Relaxed structures: Hf

In pure Hf, a fraction x of the Hf atoms was replaced by Zr. Every composition used one cell of 4 atoms, and the atoms and the lattice relaxed.

HfZr (C2/m), relaxed in PBE (VASP):
{"group": "C2/m", "cell": {"a": 11.631, "b": 3.217, "c": 5.578, "beta": 118.52}, "sites": [["Hf", "4i", 0.126, 0.5, 0.9605], ["Zr", "4i", 0.1238, 0, 0.4567]]}

Zr (Cmcm), relaxed in PBE (VASP):
{"group": "Cmcm", "cell": {"a": 3.235, "b": 5.596, "c": 5.17}, "sites": [["Zr", "4c", 0, 0.3333, 0.25]]}
